Relaxed structures: TiIr2Ga

In TiIr2Ga, every Ti atom was replaced by Zr, Nb, Hf or Ta. Each began in the structure of TiIr2Ga, and the atoms and the lattice relaxed within its symmetry.

TiIr2Ga (I4/mmm), relaxed in MS1 (VASP):
{"group": "I4/mmm", "cell": {"a": 4.062, "c": 6.86}, "sites": [["Ga", "2b", 0, 0, 0.5], ["Ir", "4d", 0, 0.5, 0.25], ["Ti", "2a", 0, 0, 0]]}

ZrIr2Ga (I4/mmm), relaxed in MS1 (VASP):
{"group": "I4/mmm", "cell": {"a": 4.166, "c": 7.181}, "sites": [["Ga", "2b", 0, 0, 0.5], ["Ir", "4d", 0, 0.5, 0.25], ["Zr", "2a", 0, 0, 0]]}

NbIr2Ga (I4/mmm), relaxed in PBEsol (our DFT code):
{"group": "I4/mmm", "cell": {"a": 3.989, "c": 7.443}, "sites": [["Ga", "2b", 0, 0, 0.5], ["Ir", "4d", 0, 0.5, 0.25], ["Nb", "2a", 0, 0, 0]]}

NbIr2Ga (I4/mmm), relaxed in MS1 (VASP):
{"group": "I4/mmm", "cell": {"a": 3.999, "c": 7.408}, "sites": [["Ga", "2b", 0, 0, 0.5], ["Ir", "4d", 0, 0.5, 0.25], ["Nb", "2a", 0, 0, 0]]}

NbIr2Ga (I4/mmm), relaxed in HSE06 (our DFT code):
{"group": "I4/mmm", "cell": {"a": 4.014, "c": 7.386}, "sites": [["Ga", "2b", 0, 0, 0.5], ["Ir", "4d", 0, 0.5, 0.25], ["Nb", "2a", 0, 0, 0]]}

HfIr2Ga (I4/mmm), relaxed in MS1 (VASP):
{"group": "I4/mmm", "cell": {"a": 4.151, "c": 7.097}, "sites": [["Ga", "2b", 0, 0, 0.5], ["Hf", "2a", 0, 0, 0], ["Ir", "4d", 0, 0.5, 0.25]]}

TaIr2Ga (I4/mmm), relaxed in MS1 (VASP):
{"group": "I4/mmm", "cell": {"a": 3.999, "c": 7.383}, "sites": [["Ga", "2b", 0, 0, 0.5], ["Ir", "4d", 0, 0.5, 0.25], ["Ta", "2a", 0, 0, 0]]}

ZrIr2Ga (I4/mmm), held on the lattice of TiIr2Ga, relaxed in MS1 (VASP):
{"group": "I4/mmm", "cell": {"a": 4.063, "c": 6.86}, "sites": [["Ga", "2b", 0, 0, 0.5], ["Ir", "4d", 0, 0.5, 0.25], ["Zr", "2a", 0, 0, 0]]}
